Relaxed structures from a DFT study of interstitial H in As2Se3 (P21/c)

They can include metastable forms and reference structures, such as a clean host or a free molecule. Learned potentials proposed many of the starting structures, and made any amorphous part.

A periodic cell (As24HSe36, charge +1), relaxed in r2SCAN+rVV10:
61
Lattice="0 9.9959 0 0.1042 0 12.0943 12.9675 0 0.0064" pbc="T T T"
As 3.761 6.722 0.135
As 8.114 6.728 0.152
As 12.499 6.704 0.201
Se 0.15 8.798 1.181
Se 4.395 8.803 1.151
Se 8.791 8.793 1.162
Se 1.922 2.009 1.473
Se 6.239 2.006 1.469
Se 10.554 1.998 1.476
Se 2.284 5.904 1.884
Se 6.581 5.932 1.865
Se 10.934 5.896 1.877
As 10.349 8.026 2.846
As 1.747 8.06 2.832
As 5.971 8.058 2.837
As 0.499 3.01 3.186
As 4.836 3.022 3.191
As 9.131 3.006 3.186
Se 4.243 0.907 4.196
Se 8.555 0.892 4.197
Se 12.887 0.892 4.199
Se 4.59 7.031 4.566
Se 8.93 7.016 4.587
Se 0.321 7.078 4.577
Se 2.057 3.805 4.858
Se 6.403 3.807 4.86
Se 10.695 3.773 4.874
As 11.375 1.732 5.915
As 2.735 1.767 5.911
As 7.049 1.758 5.914
As 10.305 8.234 6.175
As 1.766 8.262 6.171
As 5.973 8.255 6.182
H 12.091 5.934 6.344
Se 2.362 6.183 7.207
Se 6.591 6.18 7.218
Se 11.046 6.148 7.352
Se 4.137 2.992 7.511
Se 8.461 2.967 7.518
Se 12.779 2.959 7.519
Se 8.877 9.003 7.938
Se 0.243 9.118 7.896
Se 4.472 9.089 7.914
As 8.136 6.895 8.913
As 3.905 6.96 8.908
As 12.825 7.044 9.024
As 2.731 1.988 9.233
As 7.044 1.962 9.232
As 11.37 1.96 9.255
Se 6.475 4.075 10.244
Se 2.142 4.095 10.251
Se 10.797 4.074 10.258
Se 11.249 7.929 10.631
Se 2.456 7.98 10.615
Se 6.808 7.953 10.631
Se 4.29 1.198 10.908
Se 8.609 1.169 10.905
Se 12.946 1.189 10.924
As 0.624 3.236 11.966
As 4.95 3.239 11.963
As 9.263 3.215 11.959

A periodic cell (As48HSe72, charge +1), relaxed in r2SCAN+rVV10:
121
Lattice="0.1042 9.9959 12.0943 -0.1042 9.9959 -12.0943 -12.9675 9.9959 -0.0064" pbc="T T T"
Se -2.525 12.018 -10.62
Se -6.446 15.906 -10.234
As -11.324 18.029 -9.22
As -3.941 13.019 -8.896
Se -4.519 10.903 -7.901
Se -0.195 10.898 -7.894
Se -12.748 17.022 -7.506
Se -8.445 17.019 -7.515
Se -6.662 13.795 -7.224
Se -2.353 13.777 -7.221
As -6.024 11.743 -6.168
As -1.704 11.727 -6.168
As -10.348 21.75 -6.17
As -2.708 8.254 -5.907
As -11.359 18.255 -5.905
As -7.065 18.262 -5.921
H -1.003 15.952 -5.754
Se -2.07 6.197 -4.862
Se -10.716 16.195 -4.865
Se -6.423 16.194 -4.878
Se -2.064 16.173 -4.721
Se -8.944 12.98 -4.572
Se -4.625 12.971 -4.571
Se -0.311 12.98 -4.574
Se -8.951 22.989 -4.578
Se -4.221 9.09 -4.183
Se -4.151 19.043 -4.17
Se -12.866 19.09 -4.179
Se -8.546 19.09 -4.178
As -4.811 6.969 -3.197
As -0.493 6.97 -3.194
As -4.896 16.949 -3.181
As -9.146 16.964 -3.195
As -0.284 17.066 -3.081
As -10.353 11.978 -2.842
As -6.03 11.968 -2.838
As -1.718 11.98 -2.83
As -10.357 21.984 -2.846
As -6.044 21.981 -2.844
Se -10.948 14.097 -1.852
Se -6.622 14.087 -1.85
Se -2.31 4.098 -1.85
Se -2.289 14.097 -1.825
Se -10.948 24.099 -1.846
Se -6.219 7.975 -1.463
Se -1.902 7.973 -1.462
Se -10.547 17.972 -1.466
Se -1.818 17.969 -1.452
Se -6.223 17.973 -1.446
Se -0.132 1.21 -1.164
Se -8.773 11.201 -1.177
Se -4.443 11.196 -1.175
Se -0.127 11.201 -1.178
Se -8.783 21.203 -1.177
Se -4.469 21.192 -1.178
As -3.817 3.252 -0.126
As -3.816 13.246 -0.113
As -12.452 13.258 -0.123
As -8.132 13.251 -0.121
As -12.454 23.244 -0.12
As -8.134 23.253 -0.122
As -4.826 6.743 0.134
As -0.496 6.745 0.125
As -9.151 16.731 0.119
As -9.153 26.728 0.138
As -4.805 16.734 0.154
As -0.451 16.718 0.194
Se -8.514 8.801 1.172
Se -4.182 8.8 1.19
Se -12.827 18.806 1.167
Se -8.499 18.789 1.173
Se -4.147 18.798 1.174
Se -12.792 28.791 1.194
Se -11.057 12.021 1.473
Se -6.736 12.019 1.474
Se -2.411 12.02 1.48
Se -11.055 22.016 1.476
Se -6.738 22.016 1.474
Se -1.993 5.906 1.865
Se -10.649 15.903 1.856
Se -6.316 15.904 1.869
Se -1.996 15.9 1.88
Se -10.645 25.899 1.876
As -6.938 8.032 2.843
As -2.585 8.032 2.831
As -6.914 18.03 2.847
As -11.206 18.054 2.79
As -2.582 18.028 2.862
As -12.469 13.018 3.2
As -8.142 13.025 3.204
As -3.82 13.016 3.212
As -12.461 23.024 3.206
As -8.144 23.022 3.205
Se -8.741 10.909 4.196
Se -4.415 10.897 4.203
Se -0.086 10.908 4.201
Se -8.731 20.903 4.196
Se -4 7.021 4.583
Se -8.32 17.026 4.574
Se -3.999 17.025 4.58
Se -12.601 17.072 4.562
Se -10.891 13.802 4.864
Se -6.561 13.8 4.87
Se -2.245 13.8 4.879
Se -10.884 23.799 4.873
As -5.923 11.751 5.928
As -1.59 11.754 5.93
As -10.236 21.749 5.924
As -2.629 8.261 6.148
As -11.185 18.275 6.162
As -6.922 18.251 6.181
Se -10.597 16.209 7.216
Se -6.294 16.194 7.231
Se -4.524 12.981 7.523
Se -0.195 12.981 7.529
Se -12.717 19.132 7.892
Se -8.442 19.092 7.906
As -9.013 16.972 8.899
As -1.603 11.978 9.259
Se -6.525 14.102 10.243
Se -10.443 17.988 10.619

A periodic cell (As48HSe72, charge +1), relaxed in r2SCAN+rVV10:
121
Lattice="0.1042 9.9959 12.0943 -0.1042 9.9959 -12.0943 -12.9675 9.9959 -0.0064" pbc="T T T"
Se -2.505 12.017 -10.634
Se -6.433 15.909 -10.262
As -11.361 18.022 -9.264
As -3.914 13.02 -8.902
Se -4.503 10.895 -7.919
Se -0.194 10.9 -7.897
Se -12.764 17.009 -7.534
Se -8.446 17.005 -7.529
Se -6.648 13.798 -7.236
Se -2.348 13.795 -7.222
As -6.022 11.731 -6.205
As -1.712 11.737 -6.176
As -10.358 21.747 -6.186
As -2.717 8.24 -5.934
As -11.374 18.248 -5.936
As -7.053 18.238 -5.931
Se -2.08 6.19 -4.875
Se -10.737 16.2 -4.873
Se -6.404 16.19 -4.876
Se -2.071 16.187 -4.872
Se -8.936 12.987 -4.589
Se -4.634 12.952 -4.587
Se -0.319 12.967 -4.562
Se -8.946 22.978 -4.599
Se -4.222 9.091 -4.21
Se -12.888 19.092 -4.213
Se -8.556 19.087 -4.204
Se -4.228 19.088 -4.202
As -4.813 6.975 -3.216
As -0.503 6.979 -3.21
As -9.155 16.973 -3.21
As -4.824 16.971 -3.214
As -0.493 16.975 -3.212
As -6.09 11.942 -2.906
As -10.356 11.981 -2.865
As -10.334 21.96 -2.861
As -1.711 11.951 -2.839
As -6.036 21.951 -2.826
Se -2.303 4.094 -1.878
Se -10.945 14.097 -1.869
Se -6.58 14.068 -1.858
Se -2.363 14.076 -1.87
Se -10.916 24.098 -1.888
Se -6.222 7.991 -1.488
Se -1.904 7.993 -1.477
Se -10.556 17.983 -1.481
Se -6.231 17.972 -1.481
Se -1.907 17.976 -1.486
Se -0.125 1.202 -1.208
Se -4.526 11.145 -1.222
Se -8.771 11.199 -1.2
Se -0.113 11.219 -1.168
Se -8.767 21.199 -1.184
Se -4.441 21.188 -1.176
As -3.997 13.276 -0.282
As -3.796 3.257 -0.136
As -8.144 13.249 -0.142
As -12.465 13.251 -0.149
As -12.373 23.263 -0.145
As -8.114 23.256 -0.133
As -4.825 6.765 0.105
As -0.508 6.75 0.113
As -9.162 16.744 0.111
As -4.833 16.748 0.116
As -0.501 16.756 0.106
As -9.149 26.747 0.108
Se -8.506 8.805 1.165
Se -4.19 8.799 1.206
Se -12.831 18.793 1.165
Se -8.505 18.791 1.167
Se -4.186 18.79 1.173
Se -12.835 28.798 1.164
Se -2.586 11.936 1.44
Se -11.067 12.026 1.456
Se -6.757 12.006 1.46
Se -10.999 22.008 1.456
Se -6.72 22.018 1.457
H -1.652 13.086 1.599
Se -2.016 5.895 1.838
Se -10.667 15.898 1.837
Se -6.347 15.891 1.838
Se -2.013 15.903 1.825
Se -10.658 25.903 1.835
As -6.937 8.021 2.837
As -11.252 18.015 2.833
As -6.933 18.01 2.837
As -2.609 18.01 2.841
As -2.6 7.999 2.856
As -12.482 13.021 3.191
As -8.155 13.021 3.194
As -12.378 23.023 3.193
As -8.119 23.03 3.187
As -4.053 13.04 3.332
Se -8.73 10.909 4.19
Se -4.493 10.854 4.221
Se -0.093 10.925 4.169
Se -8.717 20.908 4.175
Se -4.013 7.005 4.58
Se -12.66 17.012 4.563
Se -8.337 17.006 4.569
Se -4.02 17.007 4.565
Se -2.331 13.796 4.836
Se -10.899 13.802 4.857
Se -6.527 13.779 4.86
Se -10.852 23.804 4.876
As -1.62 11.744 5.887
As -10.212 21.734 5.911
As -5.978 11.717 5.971
As -2.613 8.241 6.171
As -11.264 18.249 6.156
As -6.935 18.244 6.159
Se -10.613 16.199 7.209
Se -6.293 16.194 7.219
Se -4.54 12.95 7.518
Se -0.224 12.972 7.474
Se -12.771 19.092 7.881
Se -8.441 19.096 7.882
As -9.036 16.979 8.876
As -1.615 11.967 9.229
Se -6.508 14.09 10.227
Se -10.442 17.984 10.607

A periodic cell (As24HSe36, charge +1), relaxed in r2SCAN+rVV10:
61
Lattice="0 9.9959 0 0.1042 0 12.0943 12.9675 0 0.0064" pbc="T T T"
As 3.807 6.73 0.17
As 8.108 6.715 0.162
As 12.432 6.774 0.157
Se 0.135 8.818 1.195
Se 4.471 8.779 1.196
Se 8.73 8.777 1.203
Se 6.21 2 1.43
Se 10.619 2.027 1.463
Se 1.89 2.117 1.481
Se 2.268 5.903 1.875
Se 6.584 5.858 1.869
Se 10.931 5.913 1.873
As 1.704 8.028 2.861
As 6.018 7.975 2.877
As 10.315 8.02 2.868
As 4.826 3.008 3.173
As 9.187 3.026 3.176
As 0.484 3.119 3.213
Se 4.179 0.86 4.094
Se 8.626 0.883 4.147
Se 12.935 0.958 4.18
Se 0.301 7.011 4.59
Se 4.598 6.957 4.591
Se 8.944 6.981 4.596
Se 6.41 3.725 4.858
Se 2.089 3.812 4.903
Se 10.704 3.804 4.892
As 2.623 1.644 5.765
As 7.103 1.659 5.868
As 11.381 1.738 5.902
As 1.724 8.197 6.188
As 6.026 8.166 6.18
As 10.332 8.211 6.199
Se 6.671 6.118 7.244
H 3.898 4.112 7.264
Se 2.329 6.171 7.309
Se 11.031 6.18 7.252
Se 4.208 2.684 7.491
Se 8.468 2.875 7.514
Se 12.783 2.974 7.501
Se 4.538 9.05 7.904
Se 8.806 9.021 7.919
Se 0.21 9.083 7.897
As 8.233 6.903 8.925
As 12.56 6.988 8.941
As 3.928 6.97 8.954
As 11.403 1.946 9.226
As 7.104 1.839 9.257
As 2.454 1.906 9.38
Se 6.445 3.974 10.19
Se 2.116 4.143 10.212
Se 10.804 4.056 10.217
Se 6.824 7.928 10.635
Se 11.142 8.004 10.646
Se 2.511 7.96 10.657
Se 8.687 1.139 10.936
Se 0.1 1.226 10.887
Se 4.123 1.153 10.95
As 4.915 3.215 11.922
As 9.296 3.221 11.946
As 0.598 3.327 11.971

A periodic cell (As24HSe36, charge -1), relaxed in r2SCAN+rVV10:
61
Lattice="0 9.9959 0 0.1042 0 12.0943 12.9675 0 0.0064" pbc="T T T"
As 7.975 6.516 0.07
As 12.461 6.75 0.143
As 3.959 6.714 0.188
Se 8.572 8.633 1.164
Se 0.144 8.812 1.154
Se 4.574 8.816 1.166
Se 6.329 5.474 1.399
Se 6.225 1.883 1.482
Se 1.926 2.045 1.478
Se 10.569 1.961 1.46
Se 2.356 5.939 1.883
Se 10.93 5.914 1.851
As 10.236 8.033 2.791
As 1.758 8.082 2.812
As 6.117 8.061 2.875
As 4.877 3.013 3.173
As 9.159 3.011 3.158
As 0.51 3.077 3.181
H 6.074 9.51 3.461
Se 8.638 0.913 4.224
Se 12.899 0.967 4.209
Se 4.171 0.969 4.261
Se 0.334 7.111 4.542
Se 8.905 7.042 4.578
Se 4.559 7.164 4.593
Se 6.451 3.821 4.817
Se 2.055 3.908 4.848
Se 10.701 3.852 4.835
As 7.075 1.776 5.897
As 11.367 1.815 5.91
As 2.689 1.876 5.945
As 10.368 8.234 6.158
As 1.734 8.29 6.181
As 5.972 8.29 6.207
Se 2.334 6.232 7.24
Se 6.656 6.205 7.178
Se 11.069 6.195 7.2
Se 4.15 3.041 7.532
Se 8.466 2.956 7.523
Se 12.759 3.027 7.529
Se 0.167 9.135 7.875
Se 4.483 9.108 7.942
Se 8.866 9.061 7.888
As 8.236 6.931 8.848
As 12.609 7.011 8.9
As 3.882 6.995 8.953
As 7.063 1.853 9.214
As 11.389 1.955 9.241
As 2.767 1.989 9.254
Se 6.556 3.982 10.217
Se 10.754 4.049 10.248
Se 2.162 4.104 10.262
Se 6.815 7.907 10.556
Se 11.147 7.941 10.623
Se 2.504 7.984 10.664
Se 8.635 1.087 10.894
Se 4.312 1.167 10.893
Se 12.972 1.192 10.904
As 9.24 3.155 11.945
As 0.633 3.25 11.951
As 5.05 3.235 11.974

A periodic cell (As48HSe72, charge -1), relaxed in r2SCAN+rVV10:
121
Lattice="0.1042 9.9959 12.0943 -0.1042 9.9959 -12.0943 -12.9675 9.9959 -0.0064" pbc="T T T"
Se -2.5 11.98 -10.631
Se -6.464 15.865 -10.247
As -11.398 18.01 -9.258
As -3.883 13.012 -8.898
Se -4.457 10.901 -7.9
Se -0.17 10.895 -7.898
Se -12.808 17.023 -7.529
Se -8.472 16.982 -7.541
Se -6.653 13.777 -7.239
Se -2.306 13.795 -7.234
As -6.006 11.72 -6.197
As -1.681 11.739 -6.175
As -10.323 21.73 -6.177
As -7.065 18.214 -5.95
As -2.737 8.22 -5.932
As -11.387 18.232 -5.931
Se -2.077 6.169 -4.876
Se -10.752 16.194 -4.857
Se -6.407 16.161 -4.917
Se -2.078 16.179 -4.868
Se -4.618 12.927 -4.593
Se -8.945 12.997 -4.573
Se -0.285 12.968 -4.575
Se -8.935 22.961 -4.573
Se -4.214 9.055 -4.179
Se -12.909 19.084 -4.219
Se -8.563 19.068 -4.228
Se -4.253 19.067 -4.225
As -4.845 6.934 -3.208
As -0.496 6.967 -3.209
As -4.851 16.945 -3.237
As -9.157 16.97 -3.183
As -0.528 16.981 -3.185
As -6.028 11.851 -2.891
As -1.689 11.942 -2.852
As -10.317 11.974 -2.825
As -10.343 21.937 -2.848
As -6.027 21.937 -2.832
Se -6.541 13.974 -1.887
Se -10.948 24.056 -1.858
Se -2.312 4.069 -1.846
Se -2.322 14.038 -1.85
Se -10.912 14.09 -1.818
Se -6.243 7.931 -1.465
Se -1.904 7.948 -1.465
Se -6.285 17.909 -1.535
Se -1.958 17.961 -1.451
Se -10.501 17.97 -1.448
Se -0.117 1.193 -1.18
Se -4.435 11.091 -1.228
Se -8.739 11.151 -1.208
Se -0.109 11.163 -1.186
Se -8.784 21.159 -1.167
Se -4.456 21.151 -1.16
As -3.85 13.154 -0.152
As -3.808 3.215 -0.116
As -12.433 13.239 -0.124
As -8.01 13.207 -0.107
As -12.459 23.216 -0.131
As -8.148 23.226 -0.127
As -4.842 6.709 0.129
As -0.479 6.729 0.119
As -4.995 16.502 0.057
As -0.573 16.717 0.14
As -9.206 26.694 0.134
As -8.987 16.702 0.176
Se -8.534 8.763 1.157
Se -4.194 8.761 1.181
Se -4.415 18.619 1.176
Se -12.82 18.774 1.172
Se -8.425 18.788 1.215
Se -12.876 28.766 1.175
Se -6.584 15.433 1.403
Se -6.711 11.825 1.468
Se -11.038 11.987 1.456
Se -2.425 11.951 1.455
Se -11.062 22.001 1.48
Se -6.767 22.019 1.493
Se -1.997 5.876 1.841
Se -10.598 15.889 1.858
Se -2.077 15.872 1.863
Se -10.703 25.873 1.873
As -6.961 7.991 2.826
As -2.603 7.987 2.836
As -11.212 18.008 2.823
As -2.754 17.997 2.803
As -6.856 18.028 2.887
As -8.078 12.939 3.163
As -12.424 13.005 3.192
As -3.847 12.957 3.172
As -12.496 23.007 3.196
As -8.171 23.027 3.222
H -6.878 19.479 3.445
Se -8.709 10.856 4.208
Se -4.406 10.853 4.217
Se -0.096 10.894 4.209
Se -8.824 20.933 4.243
Se -4.011 6.985 4.563
Se -12.63 17.018 4.562
Se -4.095 17.019 4.597
Se -8.4 17.137 4.634
Se -10.831 13.784 4.844
Se -6.53 13.777 4.829
Se -2.276 13.778 4.839
Se -10.957 23.849 4.866
As -5.918 11.738 5.927
As -1.616 11.746 5.923
As -10.301 21.813 5.955
As -2.621 8.226 6.162
As -11.257 18.247 6.181
As -7.002 18.285 6.229
Se -10.668 16.185 7.242
Se -6.347 16.203 7.233
Se -4.526 12.966 7.532
Se -0.227 12.987 7.522
Se -12.802 19.089 7.898
Se -8.509 19.082 7.977
As -9.094 16.946 8.921
As -1.602 11.953 9.257
Se -6.516 14.061 10.25
Se -10.513 17.926 10.653

A periodic cell (As24HSe36, charge -1), relaxed in r2SCAN+rVV10:
61
Lattice="0 9.9959 0 0.1042 0 12.0943 12.9675 0 0.0064" pbc="T T T"
As 8.159 6.889 0.096
As 12.452 6.643 0.228
Se 4.233 8.67 1.196
Se 8.777 8.884 1.236
Se 0.136 8.682 1.261
Se 1.914 2.012 1.486
Se 6.258 2.016 1.495
Se 10.591 2.091 1.492
Se 6.554 5.947 1.715
Se 10.788 5.892 1.87
Se 1.713 5.488 2.021
As 5.919 8.021 2.778
As 10.349 8.034 2.876
As 1.55 7.634 2.962
As 4.822 3.034 3.2
As 0.54 3.108 3.204
As 9.195 3.087 3.231
Se 4.255 0.901 4.195
Se 8.586 0.955 4.2
Se 12.95 0.867 4.264
Se 4.654 6.979 4.585
Se 8.919 7.067 4.605
Se 12.948 6.972 4.75
Se 2.142 3.787 4.868
Se 6.369 3.832 4.893
Se 10.775 3.802 4.907
As 2.721 1.717 5.923
As 11.437 1.718 5.923
As 7.066 1.78 5.918
As 6.05 8.252 6.138
As 1.487 8.257 6.16
As 10.394 8.254 6.175
Se 2.252 6.217 7.168
Se 10.896 6.205 7.321
Se 6.755 6.253 7.257
Se 4.142 2.967 7.518
Se 8.474 2.989 7.529
Se 12.821 2.962 7.543
Se 4.452 9.145 7.759
Se 8.875 9.201 7.861
Se 0.106 9.096 7.979
As 3.866 7.022 8.756
As 8.34 7.111 8.896
As 12.506 6.966 8.984
As 2.767 1.928 9.245
As 7.077 1.97 9.254
As 11.414 1.97 9.269
Se 2.203 4.054 10.233
Se 6.47 4.083 10.249
Se 10.804 4.104 10.239
Se 2.482 7.913 10.525
Se 6.983 8.223 10.58
Se 11.159 7.992 10.714
Se 4.33 1.139 10.922
Se 8.643 1.229 10.952
Se 12.958 1.18 10.956
H 5.097 6.852 11.111
As 4.955 3.203 11.965
As 0.671 3.253 11.961
As 9.282 3.3 11.971
As 3.932 6.629 12.063

A periodic cell (As24HSe36, charge +1), relaxed in HSE06:
61
Lattice="0 9.9959 0 0.1042 0 12.0943 12.9675 0 0.0064" pbc="T T T"
As 3.842 6.702 0.143
As 12.479 6.748 0.17
As 8.102 6.76 0.157
Se 0.233 8.803 1.156
Se 4.38 8.784 1.183
Se 8.742 8.821 1.164
Se 1.903 2.018 1.437
Se 6.246 2.012 1.463
Se 10.565 2.037 1.469
Se 2.319 5.895 1.869
Se 6.583 5.97 1.872
Se 10.93 5.984 1.866
As 1.895 8.084 2.723
As 10.29 8.082 2.84
As 5.994 8.075 2.854
As 0.501 2.99 3.142
As 4.861 3.027 3.174
As 9.18 3.05 3.185
Se 12.89 0.929 4.217
Se 4.231 0.951 4.213
Se 8.594 0.959 4.2
Se 4.624 7.058 4.581
Se 8.929 7.083 4.581
Se 0.328 7.25 4.596
Se 2.108 3.809 4.755
Se 6.406 3.808 4.843
Se 10.74 3.827 4.849
H 0.846 5.852 4.764
As 2.721 1.813 5.91
As 7.074 1.782 5.898
As 11.378 1.797 5.91
As 6.007 8.244 6.203
As 10.293 8.267 6.216
As 1.877 8.32 6.358
Se 2.384 6.163 7.221
Se 6.663 6.193 7.217
Se 11.014 6.23 7.227
Se 4.118 2.978 7.516
Se 8.454 2.977 7.509
Se 12.778 2.983 7.511
Se 4.45 9.011 7.919
Se 8.793 9.057 7.926
Se 0.262 9.066 7.965
As 3.955 6.878 8.913
As 8.211 6.941 8.903
As 12.584 6.942 8.907
As 2.735 1.969 9.244
As 7.09 1.96 9.236
As 11.391 1.973 9.231
Se 6.491 4.048 10.248
Se 2.153 4.062 10.247
Se 10.825 4.066 10.247
Se 2.55 7.874 10.625
Se 6.819 7.939 10.62
Se 11.209 7.936 10.641
Se 4.305 1.192 10.893
Se 8.663 1.201 10.892
Se 12.948 1.191 10.892
As 0.615 3.227 11.927
As 4.974 3.217 11.945
As 9.3 3.238 11.942

A periodic cell (As24HSe36, net moment 1 μB), relaxed in HSE06:
61
Lattice="0 9.9959 0 0.1042 0 12.0943 12.9675 0 0.0064" pbc="T T T"
As 8.074 6.826 0.141
As 12.394 6.802 0.143
As 3.775 6.87 0.117
Se 0.053 8.835 1.197
Se 4.405 8.9 1.185
Se 8.734 8.851 1.201
Se 1.969 2.157 1.409
Se 6.248 2.13 1.467
Se 10.622 2.08 1.463
Se 2.273 6.002 1.807
Se 6.536 6.014 1.831
Se 10.848 5.965 1.821
H 0.221 4.333 2.601
As 1.633 8.068 2.841
As 5.961 8.109 2.842
As 10.288 8.054 2.861
As 0.564 2.95 3.213
As 4.87 3.12 3.195
As 9.29 3.083 3.218
Se 4.243 1.018 4.174
Se 8.641 1 4.213
Se 12.86 0.614 4.471
Se 0.282 7.005 4.557
Se 8.903 7.046 4.577
Se 4.583 7.098 4.562
Se 10.965 3.744 4.816
Se 2.033 3.863 4.847
Se 6.44 3.855 4.858
As 2.715 1.811 5.88
As 7.098 1.817 5.895
As 11.406 1.699 5.989
As 10.31 8.215 6.188
As 1.621 8.252 6.17
As 5.97 8.281 6.179
Se 2.302 6.223 7.232
Se 6.603 6.244 7.233
Se 10.935 6.173 7.241
Se 4.127 3.007 7.477
Se 8.474 3.005 7.515
Se 12.813 2.942 7.556
Se 0.097 9.042 7.88
Se 4.437 9.113 7.861
Se 8.8 9.075 7.88
As 12.501 6.944 8.9
As 3.858 7.022 8.883
As 8.175 6.995 8.893
As 2.77 2.012 9.224
As 7.1 2.014 9.248
As 11.423 1.977 9.276
Se 2.184 4.12 10.201
Se 6.534 4.12 10.244
Se 10.824 4.087 10.252
Se 2.471 8.031 10.601
Se 6.812 8.027 10.614
Se 11.125 7.979 10.614
Se 8.649 1.234 10.92
Se 12.995 1.246 10.94
Se 4.348 1.274 10.889
As 0.663 3.32 11.908
As 4.983 3.318 11.93
As 9.314 3.273 11.958

A periodic cell (As24HSe36, charge -1), relaxed in HSE06:
61
Lattice="0 9.9959 0 0.1042 0 12.0943 12.9675 0 0.0064" pbc="T T T"
As 8.074 6.849 0.144
As 3.763 6.905 0.102
As 12.376 6.818 0.159
Se 0.018 8.852 1.222
Se 4.391 8.926 1.193
Se 8.716 8.869 1.227
Se 10.638 2.114 1.45
Se 2.033 2.265 1.385
Se 6.215 2.156 1.469
Se 2.27 6.029 1.781
Se 6.525 6.028 1.822
Se 10.821 5.984 1.827
H 0.376 4.459 2.594
As 5.941 8.116 2.846
As 1.58 8.06 2.869
As 10.275 8.061 2.886
As 0.45 3.007 3.124
As 4.827 3.119 3.209
As 9.336 3.08 3.251
Se 4.2 0.999 4.138
Se 8.657 0.985 4.21
Se 0.263 6.915 4.557
Se 8.905 7.035 4.599
Se 4.565 7.092 4.56
Se 0.192 0.492 4.722
Se 11.021 3.687 4.84
Se 1.955 3.821 4.823
Se 6.436 3.834 4.853
As 2.624 1.768 5.836
As 7.099 1.798 5.883
As 11.542 1.603 5.994
As 1.538 8.238 6.159
As 10.343 8.184 6.206
As 5.943 8.279 6.181
Se 2.252 6.186 7.246
Se 6.589 6.244 7.237
Se 10.925 6.128 7.261
Se 4.168 3.008 7.423
Se 8.486 2.973 7.502
Se 12.828 2.954 7.587
Se 4.401 9.107 7.845
Se 12.993 8.992 7.893
Se 8.82 9.069 7.881
As 12.495 6.895 8.925
As 3.806 7.008 8.864
As 8.17 6.995 8.888
As 2.826 2.033 9.156
As 7.076 2.034 9.235
As 11.437 1.988 9.294
Se 2.248 4.138 10.143
Se 6.548 4.138 10.245
Se 10.785 4.091 10.257
Se 2.442 8.044 10.59
Se 6.817 8.041 10.608
Se 11.114 7.973 10.615
Se 8.618 1.246 10.923
Se 4.38 1.284 10.852
Se 13.024 1.298 10.955
As 4.961 3.328 11.91
As 0.743 3.377 11.88
As 9.284 3.279 11.968

A periodic cell (As24HSe36, charge +1), relaxed in DD-RSH-CAM:
61
Lattice="0 9.9959 0 0.1042 0 12.0943 12.9675 0 0.0064" pbc="T T T"
As 3.842 6.704 0.145
As 8.103 6.762 0.158
As 12.479 6.75 0.171
Se 0.233 8.805 1.158
Se 4.38 8.785 1.184
Se 8.742 8.823 1.165
Se 1.902 2.016 1.437
Se 6.244 2.011 1.463
Se 10.563 2.035 1.469
Se 2.319 5.897 1.871
Se 6.583 5.972 1.872
Se 10.931 5.986 1.866
As 1.893 8.085 2.724
As 10.289 8.083 2.841
As 5.993 8.075 2.854
As 0.502 2.99 3.14
As 4.862 3.028 3.173
As 9.181 3.051 3.184
Se 12.889 0.931 4.217
Se 4.23 0.954 4.213
Se 8.594 0.961 4.2
Se 4.625 7.057 4.581
Se 8.931 7.082 4.581
Se 0.329 7.249 4.597
Se 2.108 3.81 4.753
Se 6.406 3.809 4.842
Se 10.74 3.828 4.848
H 0.845 5.852 4.763
As 2.72 1.815 5.909
As 7.074 1.784 5.897
As 11.377 1.799 5.909
As 6.007 8.242 6.204
As 10.294 8.265 6.217
As 1.876 8.319 6.359
Se 2.384 6.163 7.222
Se 6.663 6.192 7.218
Se 11.015 6.229 7.228
Se 4.116 2.98 7.515
Se 8.452 2.978 7.509
Se 12.776 2.984 7.51
Se 4.451 9.009 7.92
Se 8.794 9.055 7.926
Se 0.263 9.065 7.966
As 3.954 6.877 8.914
As 8.211 6.94 8.903
As 12.583 6.942 8.907
As 2.736 1.968 9.243
As 7.092 1.959 9.236
As 11.392 1.972 9.23
Se 6.491 4.046 10.248
Se 2.153 4.06 10.247
Se 10.825 4.064 10.247
Se 2.552 7.875 10.625
Se 6.82 7.94 10.621
Se 11.21 7.937 10.641
Se 4.306 1.191 10.892
Se 8.664 1.2 10.891
Se 12.949 1.19 10.89
As 0.615 3.225 11.926
As 4.974 3.215 11.944
As 9.3 3.236 11.941

A periodic cell (As24HSe36, net moment 1 μB), relaxed in DD-RSH-CAM:
61
Lattice="0 9.9959 0 0.1042 0 12.0943 12.9675 0 0.0064" pbc="T T T"
As 8.074 6.829 0.142
As 12.394 6.804 0.143
As 3.775 6.872 0.118
Se 0.052 8.837 1.198
Se 4.404 8.901 1.186
Se 8.734 8.852 1.203
Se 1.963 2.155 1.413
Se 6.247 2.129 1.467
Se 10.622 2.079 1.462
Se 2.273 6.004 1.807
Se 6.536 6.016 1.831
Se 10.849 5.966 1.821
H 0.222 4.333 2.598
As 1.631 8.068 2.841
As 5.96 8.11 2.843
As 10.287 8.054 2.862
As 0.56 2.953 3.214
As 4.871 3.12 3.195
As 9.293 3.084 3.217
Se 4.243 1.02 4.174
Se 8.642 1.003 4.214
Se 12.868 0.618 4.472
Se 0.284 7.003 4.557
Se 8.905 7.045 4.578
Se 4.584 7.096 4.563
Se 10.969 3.744 4.813
Se 2.029 3.862 4.847
Se 6.44 3.856 4.857
As 2.714 1.811 5.88
As 7.098 1.819 5.894
As 11.41 1.7 5.987
As 10.31 8.212 6.19
As 1.62 8.251 6.171
As 5.97 8.279 6.18
Se 2.301 6.222 7.234
Se 6.603 6.243 7.235
Se 10.935 6.171 7.242
Se 4.125 3.009 7.476
Se 8.473 3.006 7.515
Se 12.812 2.944 7.556
Se 0.096 9.04 7.879
Se 4.438 9.111 7.861
Se 8.8 9.073 7.88
As 12.499 6.944 8.9
As 3.856 7.021 8.884
As 8.174 6.995 8.893
As 2.771 2.012 9.223
As 7.101 2.014 9.248
As 11.424 1.976 9.275
Se 2.184 4.118 10.202
Se 6.534 4.118 10.244
Se 10.824 4.085 10.251
Se 2.472 8.033 10.601
Se 6.814 8.028 10.614
Se 11.126 7.981 10.614
Se 8.649 1.233 10.919
Se 12.995 1.245 10.939
Se 4.349 1.273 10.888
As 0.662 3.317 11.908
As 4.983 3.316 11.929
As 9.314 3.271 11.957
